Hexagonal MgTa3B8 from first principles

The starting structure is a calculated one, made by putting other elements into a structure from the Materials Project or the Crystallography Open Database and relaxing it with the learned potential PET-OMat.

How was it computed?
The geometry is from PBEsol (our DFT code, 420 eV cutoff) under symmetry constraints. Values from the machine-learned potential SevenNet-0 follow a separate relaxation.

Computing times, on virtual CPUs of a shared AMD EPYC server
Method | k-points | One run
PBEsol (our DFT code) | 13×13×3 | 16 s on 1 CPU
r2SCAN-L (VASP) | 13×13×3 | not given
r2SCAN (VASP) | 13×13×3 | not given
HSE06 (our DFT code) | 12×12×3 | 42 s on 6 CPUs
SevenNet-0 | n/a | under 1 s on 1 CPU
One run is the wall time to compute the 12-atom cell from scratch, at fixed geometry with those k-points, plus any analysis of its bands, orbitals and charges, which differs between methods.

The resistivity is only the part that phonons cause in a perfect, ordered crystal, by the Boltzmann equation with harmonic phonons and no thermal expansion. In tests, half of 74 compounds measured 1.1 to 2 times r2SCAN's value, or 1.2 to 2.1 times PBEsol's, in part from their defects. A quarter measured more, carbides often several times as much, and a few about a third less than was computed. Spin-orbit coupling is left out, and can matter with Ta: in tests with Ta, W, Re, Ir and Pt, leaving it out put the resistivity 4 to 36% low. The mean over directions is the inverse of the mean conductivity, and is near a polycrystal's value.

Where are the atoms?
data_MgTa3B8
_symmetry_space_group_name_H-M 'P6/mmm'
_symmetry_Int_Tables_number 191
_cell_length_a 3.069
_cell_length_b 3.069
_cell_length_c 13.49
_cell_angle_alpha 90
_cell_angle_beta 90
_cell_angle_gamma 120
loop_
_atom_site_label
_atom_site_fract_x
_atom_site_fract_y
_atom_site_fract_z
B1 0.3333 0.6667 0.1325
B2 0.3333 0.6667 0.3785
Mg1 0 0 0
Ta1 0 0 0.5
Ta2 0 0 0.259

What does the calculation predict?
Property | PBEsol | SevenNet-0
Formation energy (eV/atom) | −0.612 | −0.612
Volume per atom (Å³) | 9.17 | 9.33
Resistivity from phonons at 300 K (mean over directions), in μΩ cm | 18.1 | n/a
Bulk modulus (GPa) | 248 | 279

It has no band gap in PBEsol, and the states at the Fermi level are mainly Ta d and B p. It has none in HSE06 either.

What is known of its stability?
At 0 K, PBEsol finds no imaginary vibration in a supercell of 600 atoms.